Relaxed structures: LuAgSSe

In LuAgSSe, every Ag atom was replaced by Na, Cu or Au. Each began in the structure of LuAgSSe, and the atoms and the lattice relaxed within its symmetry.

LuAgSSe (I41md), unstable to distortion according to a learned potential, relaxed in PBE:
{"group": "I4_1md", "cell": {"a": 5.474, "c": 12.139}, "sites": [["Ag", "4a", 0, 0, 0.7894], ["Lu", "4a", 0, 0, 0.2336], ["S", "4a", 0, 0, 0.011], ["Se", "4a", 0, 0, 0.466]]}

LuCuSSe (I41md), unstable to distortion according to a learned potential, relaxed in PBE:
{"group": "I4_1md", "cell": {"a": 5.384, "c": 11.474}, "sites": [["Cu", "4a", 0, 0, 0.7973], ["Lu", "4a", 0, 0, 0.2292], ["S", "4a", 0, 0, 0.9962], ["Se", "4a", 0, 0, 0.4773]]}

LuAuSSe (I41md), unstable to distortion according to a learned potential, relaxed in PBE:
{"group": "I4_1md", "cell": {"a": 5.416, "c": 12.563}, "sites": [["Au", "4a", 0, 0, 0.7591], ["Lu", "4a", 0, 0, 0.2417], ["S", "4a", 0, 0, 0.0264], ["Se", "4a", 0, 0, 0.4728]]}

LuNaSSe (I41md), held on the lattice of LuAgSSe, relaxed in r2SCAN:
{"group": "I4_1md", "cell": {"a": 5.458, "c": 11.989}, "sites": [["Lu", "4a", 0, 0, 0.2407], ["Na", "4a", 0, 0, 0.7687], ["S", "4a", 0, 0, 0.0162], ["Se", "4a", 0, 0, 0.4743]]}

LuNaSSe (I41md), held on the lattice of LuAgSSe, relaxed in PBE:
{"group": "I4_1md", "cell": {"a": 5.474, "c": 12.14}, "sites": [["Lu", "4a", 0, 0, 0.2396], ["Na", "4a", 0, 0, 0.7728], ["S", "4a", 0, 0, 0.0168], ["Se", "4a", 0, 0, 0.4709]]}
